Crystal record: Ga4Ta3NbO16 (C2)

This crystal was built from GaTaO4 (P2/c) by replacing 25% of the Ta by Nb in an ordered pattern.

Method
The geometry is from HSE06 (VASP, 520 eV cutoff) under symmetry constraints. Values from r2SCAN (VASP) and the machine-learned potential MACE-MPA-0 follow a separate relaxation.

Computing times, on virtual CPUs of a shared Intel Xeon server
Method | k-points | One run
HSE06 (VASP) | 2×2×2 | 15 min on 16 CPUs
r2SCAN (VASP) | 4×4×4 | 2.8 min on 12 CPUs
MACE-MPA-0 | n/a | 1.1 s on 1 CPU
One run is the wall time to compute the 24-atom cell from scratch, at fixed geometry with those k-points, plus any analysis of its bands, orbitals and charges, which differs between methods. Semilocal runs correct the energies, forces and stresses of HSE06 (VASP) for a coarse k-mesh, and a single run's time leaves them out.

The HSE06 k-mesh is coarse, which can put its gap about 0.1 eV off.

Structure
data_Ga4Ta3NbO16
_symmetry_space_group_name_H-M 'C2'
_symmetry_Int_Tables_number 5
_cell_length_a 9.199
_cell_length_b 11.156
_cell_length_c 6.742
_cell_angle_alpha 90
_cell_angle_beta 132.6
_cell_angle_gamma 90
loop_
_atom_site_label
_atom_site_fract_x
_atom_site_fract_y
_atom_site_fract_z
O1 0.0291 0.818 0.3299
O2 0.0298 0.3178 0.3298
O3 0.22 0.4332 0.1699
O4 0.2207 0.9328 0.1697
O5 0.1988 0.6822 0.17
O6 0.1983 0.1821 0.1702
O7 0.0519 0.0681 0.3307
O8 0.0515 0.5682 0.3286
Ga1 0.2501 0.7928 0.0008
Ga2 0 0.4559 0.5
Ga3 0 0.9563 0.5
Nb1 0 0.533 0
Ta1 0 0.036 0
Ta2 0.2509 0.2143 0.5025

Properties
Property | HSE06 | r2SCAN | MACE-MPA-0
Band gap (eV) | 4.99 | 3.83 | n/a
Formation energy (eV/atom) | −2.539 | −2.689 | −2.552
Volume per atom (Å³) | 10.61 | 10.66 | 11.02
Bulk modulus (GPa) | n/a | n/a | 182
Harmonic-mean electron mass (m_e) | n/a | 1.142 | n/a

In HSE06 the gap is indirect; the valence edge is mainly O p.

Stability
At 0 K, MACE-MPA-0 finds no imaginary vibration at the zone centre.